Relaxed structures: InGaO3

In InGaO3, one In atom in 8 was replaced by P, Ge or Hf. All runs used one cell of 40 atoms, in which the atoms and the lattice relaxed.

P substituting for In in InGaO3 (R3c), 1 in 8, relaxed in LDA (VASP):
{"group": "R3", "cell": {"a": 10.445, "c": 13.669}, "sites": [["Ga", "3a", 0, 0, 0.019], ["Ga", "3a", 0, 0, 0.5111], ["Ga", "9b", 0.0004, 0.4979, 0.5052], ["Ga", "9b", 0.1678, 0.832, 0.346], ["In", "3a", 0, 0, 0.2917], ["In", "9b", 0.0033, 0.4976, 0.2915], ["In", "9b", 0.1676, 0.3364, 0.126], ["O", "9b", 0.0045, 0.8109, 0.2406], ["O", "9b", 0.009, 0.3111, 0.2426], ["O", "9b", 0.0097, 0.2058, 0.7451], ["O", "9b", 0.0119, 0.8702, 0.8985], ["O", "9b", 0.013, 0.6937, 0.739], ["O", "9b", 0.0212, 0.1568, 0.4099], ["O", "9b", 0.1734, 0.0233, 0.072], ["O", "9b", 0.1768, 0.1488, 0.5758], ["P", "3a", 0, 0, 0.8185]]}

Ge substituting for In in InGaO3 (R3c), 1 in 8, relaxed in LDA (VASP):
{"group": "R3", "cell": {"a": 10.413, "c": 13.69}, "sites": [["Ga", "3a", 0, 0, 0.0135], ["Ga", "3a", 0, 0, 0.51], ["Ga", "9b", 0.0014, 0.5015, 0.5089], ["Ga", "9b", 0.1672, 0.8288, 0.3437], ["Ge", "3a", 0, 0, 0.8037], ["In", "3a", 0, 0, 0.2923], ["In", "9b", 0.0009, 0.5007, 0.2897], ["In", "9b", 0.1672, 0.335, 0.1249], ["O", "9b", 0.0058, 0.1713, 0.7461], ["O", "9b", 0.0077, 0.8123, 0.2421], ["O", "9b", 0.0085, 0.3146, 0.2431], ["O", "9b", 0.0133, 0.6956, 0.7404], ["O", "9b", 0.0149, 0.8669, 0.9025], ["O", "9b", 0.0236, 0.1617, 0.4094], ["O", "9b", 0.1768, 0.1479, 0.5745], ["O", "9b", 0.1797, 0.0289, 0.0738]]}

Hf substituting for In in InGaO3 (R3c), 1 in 8, relaxed in LDA (VASP):
{"group": "R3", "cell": {"a": 10.473, "c": 13.721}, "sites": [["Ga", "3a", 0, 0, 0.0144], ["Ga", "3a", 0, 0, 0.5099], ["Ga", "9b", 0.1653, 0.8318, 0.3422], ["Ga", "9b", 0.1677, 0.8311, 0.8436], ["Hf", "3a", 0, 0, 0.7949], ["In", "3a", 0, 0, 0.2926], ["In", "9b", 0.1668, 0.8326, 0.6237], ["In", "9b", 0.1677, 0.8322, 0.1245], ["O", "9b", 0.0057, 0.1839, 0.7432], ["O", "9b", 0.0088, 0.3149, 0.2423], ["O", "9b", 0.01, 0.8147, 0.2422], ["O", "9b", 0.012, 0.6963, 0.7414], ["O", "9b", 0.0194, 0.8658, 0.9057], ["O", "9b", 0.0216, 0.1594, 0.4092], ["O", "9b", 0.1758, 0.1481, 0.5756], ["O", "9b", 0.1781, 0.0285, 0.0748]]}
